Crystal record: Ga2Al2Sb3As (Pm)

Ga2Al2Sb3As was modelled from GaAlSb2 (R3m; itself made from AlSb by substitution) by replacing 25% of the Sb by As in an ordered pattern.

Method
We optimised the atoms and lattice with plane-wave PBE in our DFT code, keeping the symmetry. We then ran the hybrid HSE06 (VASP) on the result. For comparison we relaxed it with the machine-learned potential PET-OMAD-S.

Computing times, on virtual CPUs of a shared Intel Xeon (Granite Rapids) server
Method | k-points | One run
PBE (our DFT code) | 6×3×3 | 66 s on 1 CPU
r2SCAN (VASP) | 6×3×3 | not given
HSE06 (VASP) | 3×2×2 | not given
PET-OMAD-S | n/a | under 1 s on 1 CPU
One run is the wall time to compute the 8-atom cell from scratch, at fixed geometry with those k-points, plus any analysis of its bands, orbitals and charges, which differs between methods.

Structure
The crystal is monoclinic (Pm). Its primitive cell in POSCAR format:
Ga2Al2Sb3As
1.0
-4.3115 0 0
0 2.4775 -7.0402
0 -7.4593 -0.0095
Al Ga As Sb
2 2 1 3
Direct
0 0.9904 0.0097
0.5 0.9932 0.4831
0.5 0.5134 0.0052
0 0.5022 0.5009
0.5 0.8751 0.1241
0 0.877 0.6262
0 0.3746 0.1258
0.5 0.3742 0.6252

Properties
Property | Method and value
Band gap (eV) | PBE gives 0.08, HSE06 gives 0.81
Formation energy (eV/atom) | PBE gives −0.207, PET-OMAD-S gives −0.172
Volume per atom (Å³) | PBE gives 28.32, PET-OMAD-S gives 27.19
Bulk modulus (GPa) | PBE gives 50, PET-OMAD-S gives 52

The PBE gap is so narrow that the bands may be crossed or inverted.

Stability
At 0 K, PBE finds no imaginary vibration at the zone centre. Its PBE energy of mixing from GaAlSb2 and GaAlAs2 in the R3m structure is +17 meV/atom.